Relaxed structures: InAu5Sb2

In InAu5Sb2, one In atom in 4 was replaced by Cd or Pb. All runs used one cell of 32 atoms, in which the atoms and the lattice relaxed.

InAu5Sb2 (P21/m), relaxed in r2SCAN:
{"group": "P2_1/m", "cell": {"a": 4.914, "b": 12.296, "c": 5.922, "beta": 98.4}, "sites": [["Au", "2e", 0.144, 0.25, 0.4629], ["Au", "4f", 0.1886, 0.0345, 0.7181], ["Au", "4f", 0.3141, 0.6398, 0.3727], ["In", "2e", 0.26, 0.75, 0.939], ["Sb", "4f", 0.3043, 0.0732, 0.1917]]}

InAu5Sb2 (P21/m), relaxed in PBEsol:
{"group": "P2_1/m", "cell": {"a": 4.897, "b": 12.186, "c": 5.796, "beta": 98.02}, "sites": [["Au", "2e", 0.1567, 0.25, 0.4758], ["Au", "4f", 0.191, 0.0333, 0.7094], ["Au", "4f", 0.311, 0.6396, 0.3745], ["In", "2e", 0.2511, 0.75, 0.9299], ["Sb", "4f", 0.3003, 0.0737, 0.1863]]}

InAu5Sb2 (P21/m), relaxed in HSE06:
{"group": "P2_1/m", "cell": {"a": 4.956, "b": 12.443, "c": 5.792, "beta": 96.79}, "sites": [["Au", "2e", 0.1624, 0.25, 0.459], ["Au", "4f", 0.1898, 0.0367, 0.7115], ["Au", "4f", 0.3081, 0.6413, 0.377], ["In", "2e", 0.2514, 0.75, 0.9294], ["Sb", "4f", 0.3065, 0.0681, 0.1939]]}

Cd substituting for In in InAu5Sb2 (P21/m), 1 in 4, relaxed in r2SCAN:
32
Lattice="-4.1344 0 -5.7888 5.6445 0 -5.8889 0 -12.3857 0" pbc="T T T"
Au 0.369 -12.007 -10.005
Au 0.369 -6.571 -10.005
Au 2.757 -10.648 -9.577
Au 2.757 -7.931 -9.577
Au 1.783 -3.096 -9.039
Au 0.47 -9.289 -8.486
Au -0.536 -4.447 -7.925
Au -0.536 -1.746 -7.925
Au 1.894 -5.725 -7.509
Au 1.894 -0.468 -7.509
Sb -0.564 -11.477 -6.971
Sb 4.289 -11.508 -6.983
Sb -0.564 -7.102 -6.971
Sb 4.289 -7.071 -6.983
In -2.833 -9.289 -6.227
In 2.122 -9.289 -6.165
In 4.297 -3.096 -5.588
Cd -0.466 -3.096 -5.424
Sb -2.782 -5.287 -4.666
Sb 2.067 -5.283 -4.717
Sb -2.782 -0.906 -4.666
Sb 2.067 -0.91 -4.717
Au -0.369 -11.903 -4.188
Au -0.369 -6.676 -4.188
Au 2.04 -10.645 -3.636
Au 2.04 -7.934 -3.636
Au 1.141 -3.096 -3.111
Au -0.408 -9.289 -2.705
Au -1.257 -4.451 -2.237
Au -1.257 -1.742 -2.237
Au 1.12 -5.768 -1.636
Au 1.12 -0.425 -1.636

Cd substituting for In in InAu5Sb2 (P21/m), 1 in 4, relaxed in PBEsol:
32
Lattice="-4.1526 0 -5.6893 5.6088 0 -5.7444 0 -12.2446 0" pbc="T T T"
Au 0.307 -11.882 -9.748
Au 0.307 -6.485 -9.748
Au 2.692 -10.535 -9.349
Au 2.692 -7.832 -9.349
Au 1.803 -3.061 -8.755
Au 0.346 -9.183 -8.427
Au -0.539 -4.403 -7.747
Au -0.539 -1.719 -7.747
Au 1.88 -5.691 -7.391
Au 1.88 -0.431 -7.391
Sb 4.267 -11.364 -6.792
Sb -0.59 -11.33 -6.791
Sb -0.59 -7.037 -6.791
Sb 4.267 -7.003 -6.792
In -2.9 -9.183 -6.152
In 2.025 -9.183 -6.108
In 4.322 -3.061 -5.407
Cd -0.478 -3.061 -5.234
Sb -2.808 -5.211 -4.627
Sb 2.046 -5.207 -4.645
Sb -2.808 -0.912 -4.627
Sb 2.046 -0.916 -4.645
Au -0.405 -11.799 -4.057
Au -0.405 -6.568 -4.057
Au 1.992 -10.529 -3.562
Au 1.992 -7.838 -3.562
Au 1.188 -3.061 -2.964
Au -0.459 -9.183 -2.73
Au -1.244 -4.404 -2.213
Au -1.244 -1.718 -2.213
Au 1.129 -5.722 -1.658
Au 1.129 -0.4 -1.658

Cd substituting for In in InAu5Sb2 (P21/m), 1 in 4, relaxed in HSE06:
32
Lattice="-4.3147 0 -5.7317 5.6071 0 -5.6282 0 -12.5632 0" pbc="T T T"
Au 0.142 -12.156 -9.686
Au 0.142 -6.689 -9.686
Au 2.536 -10.778 -9.276
Au 2.536 -8.067 -9.276
Au 1.687 -3.141 -8.84
Au 0.18 -9.422 -8.246
Au -0.63 -4.493 -7.668
Au -0.63 -1.789 -7.668
Au 1.803 -5.783 -7.315
Au 1.803 -0.499 -7.315
Sb -0.757 -11.694 -6.822
Sb -0.757 -7.151 -6.822
Sb 4.208 -11.782 -6.737
Sb 4.208 -7.063 -6.737
In -3.05 -9.422 -6.218
In 1.972 -9.422 -6.03
In 4.316 -3.141 -5.411
Cd -0.56 -3.141 -5.15
Sb -2.928 -5.437 -4.583
Sb -2.928 -0.845 -4.583
Sb 2.026 -5.451 -4.54
Sb 2.026 -0.83 -4.54
Au -0.485 -12.006 -4.058
Au -0.485 -6.839 -4.058
Au 1.935 -10.774 -3.461
Au 1.935 -8.07 -3.461
Au 1.315 -3.141 -3.025
Au -0.638 -9.422 -2.579
Au -1.245 -4.493 -2.367
Au -1.245 -1.789 -2.367
Au 1.123 -5.786 -1.617
Au 1.123 -0.496 -1.617

Pb substituting for In in InAu5Sb2 (P21/m), 1 in 4, relaxed in r2SCAN:
32
Lattice="-4.1967 0 -6.0139 5.5802 0 -6.0085 0 -12.2148 0" pbc="T T T"
Au 0.179 -11.431 -10.385
Au 0.179 -6.891 -10.385
Au 2.773 -10.517 -9.78
Au 2.773 -7.806 -9.78
Au 1.932 -3.054 -9.344
Au 0.377 -9.161 -8.653
Au -0.57 -4.417 -8.419
Au -0.57 -1.69 -8.419
Au 1.858 -5.371 -7.609
Au 1.858 -0.737 -7.609
Sb -0.519 -11.394 -7.209
Sb 4.071 -11.32 -7.195
Sb 4.071 -7.002 -7.195
Sb -0.519 -6.928 -7.209
In -2.895 -9.161 -6.37
In 1.937 -9.161 -6.213
In 4.336 -3.054 -5.747
Pb -0.571 -3.054 -5.621
Sb -3.041 -5.306 -4.914
Sb -3.041 -0.801 -4.914
Sb 2.116 -5.184 -4.769
Sb 2.116 -0.923 -4.769
Au -0.476 -12.1 -4.456
Au -0.476 -6.222 -4.456
Au 1.737 -10.53 -3.745
Au 1.737 -7.793 -3.745
Au 1.189 -3.054 -3.039
Au -0.453 -9.161 -2.664
Au -1.131 -4.421 -2.25
Au -1.131 -1.686 -2.25
Au 1.144 -5.897 -1.623
Au 1.144 -0.21 -1.623

Pb substituting for In in InAu5Sb2 (P21/m), 1 in 4, relaxed in PBEsol:
32
Lattice="-4.167 0 -5.721 5.6333 0 -5.7805 0 -12.2184 0" pbc="T T T"
Au 0.298 -11.723 -9.828
Au 0.298 -6.604 -9.828
Au 2.738 -10.505 -9.339
Au 2.738 -7.822 -9.339
Au 1.943 -3.055 -8.818
Au 0.294 -9.164 -8.437
Au -0.482 -4.41 -8.005
Au -0.482 -1.7 -8.005
Au 1.886 -5.67 -7.423
Au 1.886 -0.439 -7.423
Sb 4.271 -11.316 -6.855
Sb 4.271 -7.012 -6.855
Sb -0.58 -11.34 -6.827
Sb -0.58 -6.988 -6.827
In 2.01 -9.164 -6.159
In -2.885 -9.164 -6.127
In 4.352 -3.055 -5.371
Pb -0.541 -3.055 -5.279
Sb -2.89 -5.252 -4.673
Sb 2.066 -5.19 -4.674
Sb -2.89 -0.857 -4.673
Sb 2.066 -0.919 -4.674
Au -0.424 -11.871 -4.09
Au -0.424 -6.457 -4.09
Au 1.942 -10.511 -3.619
Au 1.942 -7.816 -3.619
Au 1.207 -3.055 -2.815
Au -0.414 -9.164 -2.719
Au -1.235 -4.405 -2.134
Au -1.235 -1.704 -2.134
Au 1.158 -5.74 -1.681
Au 1.158 -0.369 -1.681

Pb substituting for In in InAu5Sb2 (P21/m), 1 in 4, relaxed in HSE06:
32
Lattice="-4.2982 0 -5.8237 5.6093 0 -5.7445 0 -12.4541 0" pbc="T T T"
Au 0.141 -11.851 -9.934
Au 0.141 -6.83 -9.934
Au 2.61 -10.693 -9.304
Au 2.61 -7.989 -9.304
Au 1.933 -3.114 -8.968
Au 0.105 -9.341 -8.394
Au -0.566 -4.472 -8.163
Au -0.566 -1.755 -8.163
Au 1.805 -5.677 -7.417
Au 1.805 -0.55 -7.417
Sb -0.683 -11.654 -6.958
Sb -0.683 -7.027 -6.958
Sb 4.192 -11.616 -6.896
Sb 4.192 -7.065 -6.896
In -3.01 -9.341 -6.162
In 1.903 -9.341 -6.158
Pb -0.688 -3.114 -5.351
In 4.348 -3.114 -5.345
Sb -2.975 -5.438 -4.709
Sb -2.975 -0.789 -4.709
Sb 2.025 -5.375 -4.616
Sb 2.025 -0.852 -4.616
Au -0.503 -12.062 -4.151
Au -0.503 -6.619 -4.151
Au 1.862 -10.694 -3.581
Au 1.862 -7.987 -3.581
Au 1.208 -3.114 -3.006
Au -0.499 -9.341 -2.608
Au -1.235 -4.471 -2.167
Au -1.235 -1.756 -2.167
Au 1.166 -5.789 -1.651
Au 1.166 -0.438 -1.651
